Relaxed structures: Pb3Sn2SeTe4

Films of Pb3Sn2SeTe4 were cut with (010) or (100) faces. Each has the bulk's composition, and bare surfaces. Indices refer to the conventional cell of the ordered crystal (Imm2). The in-plane lattice was held at the bulk's, and all atoms relaxed.

Pb3Sn2SeTe4 (Imm2), relaxed in HSE06:
{"group": "Imm2", "cell": {"a": 4.504, "b": 6.39, "c": 22.814}, "sites": [["Pb", "2b", 0, 0.5, 0.0126], ["Pb", "2b", 0, 0.5, 0.6019], ["Pb", "2b", 0, 0.5, 0.8056], ["Se", "2a", 0, 0, 0.5992], ["Sn", "2b", 0, 0.5, 0.1991], ["Sn", "2b", 0, 0.5, 0.4004], ["Te", "2a", 0, 0, 0.1963], ["Te", "2a", 0, 0, 0.4013], ["Te", "2a", 0, 0, 0.792], ["Te", "2a", 0, 0, 0.9915]]}

The (010) surface of Pb3Sn2SeTe4 (Imm2), 12.6 Å film, relaxed in HSE06:
40
Lattice="22.8485 0 0 0 4.5006 0 0 0 22.476" pbc="T T F"
Te 6.753 2.25 6.159
Te 11.48 2.25 6.199
Pb 4.597 0 6.388
Pb 9.326 0 6.362
Te 2.039 2.25 6.429
Te 16.032 2.25 6.52
Sn 13.955 0 6.603
Pb 22.708 0 6.728
Sn 18.512 0 6.901
Se 20.365 2.25 6.933
Sn 7.032 2.25 9.115
Se 8.948 0 9.19
Pb 11.322 2.25 9.247
Te 4.571 0 9.406
Sn 2.422 2.25 9.363
Te 13.527 0 9.524
Pb 15.997 2.25 9.575
Te 0.045 0 9.738
Te 18.194 0 9.823
Pb 20.661 2.25 9.764
Pb 9.237 0 12.712
Te 6.77 2.25 12.653
Te 11.469 2.25 12.738
Pb 4.573 0 12.901
Te 2.102 2.25 12.952
Sn 13.846 0 13.113
Te 15.995 2.25 13.07
Pb 22.746 0 13.229
Se 20.372 2.25 13.286
Sn 18.456 0 13.361
Se 8.941 0 15.543
Sn 7.088 2.25 15.575
Pb 11.284 2.25 15.748
Sn 2.53 2.25 15.873
Te 4.607 0 15.956
Te 13.463 0 16.047
Pb 16.021 2.25 16.088
Pb 20.75 2.25 16.114
Te 0.056 0 16.277
Te 18.177 0 16.317

The (010) surface of Pb3Sn2SeTe4 (Imm2), 12.6 Å film, relaxed in PBEsol:
40
Lattice="22.3318 0 0 0 4.4633 0 0 0 22.476" pbc="T T F"
Te 6.694 2.232 6.275
Te 11.308 2.232 6.316
Pb 4.422 0 6.493
Te 2.067 2.232 6.46
Te 15.74 2.232 6.55
Pb 9.03 0 6.592
Sn 13.524 0 6.74
Pb 22.087 0 6.752
Sn 17.978 0 6.916
Se 19.98 2.232 6.896
Sn 6.801 2.232 9.276
Se 8.828 0 9.437
Sn 2.323 2.232 9.416
Pb 10.984 2.232 9.388
Te 4.561 0 9.514
Pb 15.585 2.232 9.607
Te 13.268 0 9.688
Te 0.136 0 9.756
Pb 20.153 2.232 9.75
Te 17.849 0 9.874
Te 6.683 2.232 12.602
Pb 8.987 0 12.726
Te 11.302 2.232 12.72
Te 2.102 2.232 12.788
Pb 4.419 0 12.869
Te 15.727 2.232 12.962
Se 19.994 2.232 13.039
Sn 13.489 0 13.06
Pb 22.15 0 13.088
Sn 17.967 0 13.2
Se 8.814 0 15.58
Sn 6.812 2.232 15.56
Sn 2.358 2.232 15.736
Pb 10.921 2.232 15.724
Te 4.575 0 15.926
Pb 20.196 2.232 15.884
Te 13.232 0 16.016
Pb 15.587 2.232 15.983
Te 0.142 0 16.16
Te 17.859 0 16.201

The (010) surface of Pb3Sn2SeTe4 (Imm2), 12.6 Å film, relaxed in r2SCAN:
40
Lattice="22.8914 0 0 0 4.5157 0 0 0 22.476" pbc="T T F"
Te 6.766 2.258 6.148
Te 11.5 2.258 6.185
Pb 4.6 0 6.372
Pb 9.34 0 6.353
Te 2.039 2.258 6.421
Te 16.066 2.258 6.513
Sn 13.983 0 6.586
Pb 22.74 0 6.723
Sn 18.552 0 6.896
Se 20.405 2.258 6.945
Sn 7.049 2.258 9.112
Se 8.962 0 9.191
Pb 11.342 2.258 9.246
Te 4.582 0 9.401
Sn 2.431 2.258 9.36
Te 13.549 0 9.514
Pb 16.028 2.258 9.582
Te 0.046 0 9.742
Te 18.229 0 9.825
Pb 20.703 2.258 9.789
Pb 9.258 0 12.687
Te 6.783 2.258 12.651
Te 11.492 2.258 12.734
Pb 4.582 0 12.894
Te 2.104 2.258 12.962
Sn 13.877 0 13.117
Te 16.028 2.258 13.075
Pb 22.788 0 13.23
Se 20.407 2.258 13.285
Sn 18.495 0 13.364
Se 8.959 0 15.531
Sn 7.106 2.258 15.58
Pb 11.294 2.258 15.753
Sn 2.538 2.258 15.89
Te 4.62 0 15.963
Te 13.485 0 16.055
Pb 16.046 2.258 16.104
Pb 20.786 2.258 16.123
Te 0.055 0 16.291
Te 18.212 0 16.328

The (100) surface of Pb3Sn2SeTe4 (Imm2), 8.9 Å film, relaxed in HSE06:
40
Lattice="6.3882 0 0 0 22.8485 0 0 0 19.6946" pbc="T T F"
Te 3.194 2.171 6.395
Te 3.194 6.872 6.387
Te 3.194 11.525 6.388
Te 3.194 16.09 6.442
Pb 0 15.995 6.637
Se 3.194 20.474 6.626
Pb 0 20.622 6.61
Sn 0 2.338 6.682
Sn 0 6.906 6.73
Pb 0 11.255 6.669
Pb 3.194 4.521 8.347
Sn 3.194 13.757 8.32
Pb 3.194 9.127 8.386
Sn 3.194 18.384 8.38
Pb 3.194 22.756 8.419
Se 0 9.026 8.494
Te 0 0.09 8.604
Te 0 4.59 8.626
Te 0 13.652 8.569
Te 0 18.335 8.58
Te 3.194 2.228 11.126
Te 3.194 6.911 11.115
Te 3.194 11.514 11.09
Te 3.194 16.014 11.069
Se 3.194 20.451 11.2
Sn 0 6.96 11.314
Pb 0 11.332 11.276
Pb 0 15.945 11.348
Pb 0 20.551 11.308
Sn 0 2.333 11.374
Sn 3.194 13.762 13.013
Sn 3.194 18.331 12.965
Pb 3.194 22.679 13.025
Pb 3.194 4.571 13.057
Se 0 9.049 13.068
Pb 3.194 9.197 13.085
Te 0 0.1 13.306
Te 0 4.665 13.252
Te 0 13.595 13.299
Te 0 18.297 13.308
